Relaxed structures: ZrAl3

Biaxial strain was applied to ZrAl3 in the (001) plane. Positive strain is tensile. The atoms and the rest of the lattice relaxed, so that the only stress is the imposed one.

ZrAl3 (I4/mmm), +1.5% biaxial strain in the (001) plane, relaxed in r2SCAN (VASP):
{"group": "I4/mmm", "cell": {"a": 4.058, "c": 17.108}, "sites": [["Al", "4c", 0, 0.5, 0], ["Al", "4d", 0, 0.5, 0.25], ["Al", "4e", 0, 0, 0.3744], ["Zr", "4e", 0, 0, 0.1184]]}

ZrAl3 (I4/mmm), +1.5% biaxial strain in the (001) plane, relaxed in PBE (VASP):
{"group": "I4/mmm", "cell": {"a": 4.076, "c": 17.217}, "sites": [["Al", "4c", 0, 0.5, 0], ["Al", "4d", 0, 0.5, 0.25], ["Al", "4e", 0, 0, 0.3748], ["Zr", "4e", 0, 0, 0.1184]]}

ZrAl3 (I4/mmm), +3% biaxial strain in the (001) plane, relaxed in r2SCAN (VASP):
{"group": "I4/mmm", "cell": {"a": 4.118, "c": 16.99}, "sites": [["Al", "4c", 0, 0.5, 0], ["Al", "4d", 0, 0.5, 0.25], ["Al", "4e", 0, 0, 0.374], ["Zr", "4e", 0, 0, 0.118]]}

ZrAl3 (I4/mmm), +3% biaxial strain in the (001) plane, relaxed in PBE (VASP):
{"group": "I4/mmm", "cell": {"a": 4.136, "c": 17.097}, "sites": [["Al", "4c", 0, 0.5, 0], ["Al", "4d", 0, 0.5, 0.25], ["Al", "4e", 0, 0, 0.3745], ["Zr", "4e", 0, 0, 0.118]]}

ZrAl3 (I4/mmm), +4.5% biaxial strain in the (001) plane, relaxed in r2SCAN (VASP):
{"group": "I4/mmm", "cell": {"a": 4.178, "c": 16.872}, "sites": [["Al", "4c", 0, 0.5, 0], ["Al", "4d", 0, 0.5, 0.25], ["Al", "4e", 0, 0, 0.3736], ["Zr", "4e", 0, 0, 0.1177]]}

ZrAl3 (I4/mmm), +4.5% biaxial strain in the (001) plane, relaxed in PBE (VASP):
{"group": "I4/mmm", "cell": {"a": 4.197, "c": 16.973}, "sites": [["Al", "4c", 0, 0.5, 0], ["Al", "4d", 0, 0.5, 0.25], ["Al", "4e", 0, 0, 0.3742], ["Zr", "4e", 0, 0, 0.1177]]}

ZrAl3 (I4/mmm), +4.5% biaxial strain in the (001) plane, other dimensions held, relaxed in r2SCAN (VASP):
{"group": "I4/mmm", "cell": {"a": 4.178, "c": 17.221}, "sites": [["Al", "4c", 0, 0.5, 0], ["Al", "4d", 0, 0.5, 0.25], ["Al", "4e", 0, 0, 0.3744], ["Zr", "4e", 0, 0, 0.1177]]}

ZrAl3 (I4/mmm), +4.5% biaxial strain in the (001) plane, other dimensions held, relaxed in PBE (VASP):
{"group": "I4/mmm", "cell": {"a": 4.197, "c": 17.333}, "sites": [["Al", "4c", 0, 0.5, 0], ["Al", "4d", 0, 0.5, 0.25], ["Al", "4e", 0, 0, 0.3749], ["Zr", "4e", 0, 0, 0.1177]]}
